Relaxed structures: Ba5Ta4O15

In Ba5Ta4O15, one Ba atom in 5 (site 1 of 3) was replaced by Y or Cs. All runs used one cell of 24 atoms, in which the atoms and the lattice relaxed.

Y substituting for Ba (site 1 of 3) in Ba5Ta4O15 (P-3m1), 1 in 5, spin-polarized, relaxed in r2SCAN:
{"group": "C2", "cell": {"a": 10.033, "b": 5.756, "c": 11.702, "beta": 90.02}, "sites": [["Ba", "4c", 0.1654, 0.5026, 0.7089], ["Ba", "4c", 0.1664, 0.4982, 0.0663], ["O", "2b", 0, 0.452, 0.5], ["O", "4c", 0.0745, 0.743, 0.8757], ["O", "4c", 0.0829, 0.7939, 0.3458], ["O", "4c", 0.0866, 0.2296, 0.8895], ["O", "4c", 0.0867, 0.2873, 0.2935], ["O", "4c", 0.1533, 0.0124, 0.6757], ["O", "4c", 0.1648, 0.9823, 0.1193], ["O", "4c", 0.2294, 0.2049, 0.4843], ["Ta", "4c", 0.0009, 0.0041, 0.1929], ["Ta", "4c", 0.1688, 0.5024, 0.402], ["Y", "2b", 0, 0.0419, 0.5]]}

Y substituting for Ba (site 1 of 3) in Ba5Ta4O15 (P-3m1), 1 in 5, spin-polarized, relaxed in PBEsol:
{"group": "C2", "cell": {"a": 9.978, "b": 5.719, "c": 11.615, "beta": 90.04}, "sites": [["Ba", "4c", 0.1653, 0.5021, 0.7098], ["Ba", "4c", 0.1663, 0.4988, 0.0657], ["O", "2b", 0, 0.452, 0.5], ["O", "4c", 0.0739, 0.7392, 0.8766], ["O", "4c", 0.0832, 0.7973, 0.3458], ["O", "4c", 0.0869, 0.2901, 0.2909], ["O", "4c", 0.0881, 0.2292, 0.891], ["O", "4c", 0.1522, 0.0134, 0.6757], ["O", "4c", 0.1664, 0.9812, 0.1182], ["O", "4c", 0.2292, 0.2037, 0.4832], ["Ta", "4c", 0.0013, 0.0036, 0.1924], ["Ta", "4c", 0.169, 0.5023, 0.4017], ["Y", "2b", 0, 0.0413, 0.5]]}

Cs substituting for Ba (site 1 of 3) in Ba5Ta4O15 (P-3m1), 1 in 5, spin-polarized, relaxed in r2SCAN:
{"group": "P-3m1", "cell": {"a": 5.847, "c": 11.775}, "sites": [["Ba", "2d", "1/3", "2/3", 0.2097], ["Ba", "2d", "1/3", "2/3", 0.5711], ["Cs", "1a", 0, 0, 0], ["O", "3e", 0, 0.5, 0], ["O", "6i", 0.1621, 0.3243, 0.3872], ["O", "6i", 0.1739, 0.3477, 0.8025], ["Ta", "2c", 0, 0, 0.3133], ["Ta", "2d", "1/3", "2/3", 0.8955]]}

Cs substituting for Ba (site 1 of 3) in Ba5Ta4O15 (P-3m1), 1 in 5, spin-polarized, relaxed in PBEsol:
{"group": "P-3m1", "cell": {"a": 5.806, "c": 11.687}, "sites": [["Ba", "2d", "1/3", "2/3", 0.2108], ["Ba", "2d", "1/3", "2/3", 0.5709], ["Cs", "1a", 0, 0, 0], ["O", "3e", 0, 0.5, 0], ["O", "6i", 0.1637, 0.3275, 0.3886], ["O", "6i", 0.1728, 0.3455, 0.8015], ["Ta", "2c", 0, 0, 0.3135], ["Ta", "2d", "1/3", "2/3", 0.8959]]}

Cs substituting for Ba (site 1 of 3) in Ba5Ta4O15 (P-3m1), 1 in 5, spin-polarized, relaxed in HSE06:
{"group": "P-3m1", "cell": {"a": 5.833, "c": 11.806}, "sites": [["Ba", "2d", "1/3", "2/3", 0.2104], ["Ba", "2d", "1/3", "2/3", 0.5693], ["Cs", "1a", 0, 0, 0], ["O", "3e", 0, 0.5, 0], ["O", "6i", 0.1621, 0.3242, 0.3862], ["O", "6i", 0.1737, 0.3473, 0.8031], ["Ta", "2c", 0, 0, 0.3128], ["Ta", "2d", "1/3", "2/3", 0.8934]]}
